Relaxed structures: Mo15Co

A uniaxial stress strained Mo15Co along [111]. Positive strain is tensile. The atoms and the rest of the lattice relaxed, so that the only stress is the imposed one.

Mo15Co (Pm-3m), -0.75% uniaxial strain along [111], spin-polarized, relaxed in PBEsol (VASP):
{"group": "R-3m", "cell": {"a": 8.826, "c": 10.702}, "sites": [["Co", "3a", 0, 0, 0], ["Mo", "3b", 0, 0, 0.5], ["Mo", "6c", 0, 0, 0.2501], ["Mo", "9d", 0, 0.5, 0.5], ["Mo", "9e", 0, 0.5, 0], ["Mo", "18h", 0.0001, 0.5, 0.2499]]}

Mo15Co (Pm-3m), +0.75% uniaxial strain along [111], spin-polarized, relaxed in PBEsol (VASP):
{"group": "R-3m", "cell": {"a": 8.783, "c": 10.864}, "sites": [["Co", "3a", 0, 0, 0], ["Mo", "3b", 0, 0, 0.5], ["Mo", "6c", 0, 0, 0.2501], ["Mo", "9d", 0, 0.5, 0.5], ["Mo", "9e", 0, 0.5, 0], ["Mo", "18h", 0.0002, 0.5001, 0.25]]}

Mo15Co (Pm-3m), +1.5% uniaxial strain along [111], spin-polarized, relaxed in PBEsol (VASP):
{"group": "R-3m", "cell": {"a": 8.762, "c": 10.945}, "sites": [["Co", "3a", 0, 0, 0], ["Mo", "3b", 0, 0, 0.5], ["Mo", "6c", 0, 0, 0.2501], ["Mo", "9d", 0, 0.5, 0.5], ["Mo", "9e", 0, 0.5, 0], ["Mo", "18h", 0.0002, 0.5001, 0.2501]]}

Mo15Co (Pm-3m), +1.5% uniaxial strain along [111], other dimensions held, spin-polarized, relaxed in PBEsol (VASP):
{"group": "R-3m", "cell": {"a": 8.804, "c": 10.945}, "sites": [["Co", "3a", 0, 0, 0], ["Mo", "3b", 0, 0, 0.5], ["Mo", "6c", 0, 0, 0.2501], ["Mo", "9d", 0, 0.5, 0.5], ["Mo", "9e", 0, 0.5, 0], ["Mo", "18h", 0.0003, 0.5001, 0.25]]}
